Computed properties of WCrO6 (Pmm2)

This crystal was built from WMoO6 (Pmm2; itself made from WO3 by substitution) by replacing Mo by Cr.

How was it computed?
The geometry is from PBEsol (VASP, 520 eV cutoff) under symmetry constraints. Values from the machine-learned potential PET-MAD-S 1.6 follow a separate relaxation.

Computing times, on virtual CPUs of a shared server
Method | k-points | One run
PBEsol (VASP) | 10×5×10 | 3.8 min on 1 CPU
r2SCAN (VASP) | 10×5×10 | 4.1 min on 2 CPUs
PET-MAD-S 1.6 | n/a | under 1 s on 1 CPU
One run is the wall time to compute the 8-atom cell from scratch, at fixed geometry with those k-points, plus any analysis of its bands, orbitals and charges, which differs between methods.

A machine-learned potential finds that this structure, once disturbed, distorts and gains at least 89 meV per atom. The density of states is a broadened average over interpolated bands, and can be 20% or more from the value at the Fermi level itself. The properties listed below are for a state with no moment on Cr.

Where are the atoms?
The crystal is orthorhombic (Pmm2). Its primitive cell in fractional coordinates:
a, b, c = 3.652, 7.196, 4.053 Å; α, β, γ = 90°, 90°, 90°
O 0.5 0 0.0256
O 0.5 0.5 0.016
O 0 0.5 0.489
O 0 0 0.4809
O 0 0.2395 0.9864
O 0 0.7605 0.9864
Cr 0 0 0.094
W 0 0.5 0.9216

What does the calculation predict?
Method | Formation energy (eV/atom) | Volume per atom (Å³) | Density of states at E_F (states/eV per atom)
PBEsol | −1.804 | 13.31 | 0.17
PET-MAD-S 1.6 | n/a | 13.97 | n/a

It has no band gap in PBEsol, and the states at the Fermi level are mainly O p and Cr d.

What is known of its stability?
At 0 K, PET-MAD-S 1.6 finds it unstable, with imaginary vibration at the zone centre (down to 516i cm⁻¹).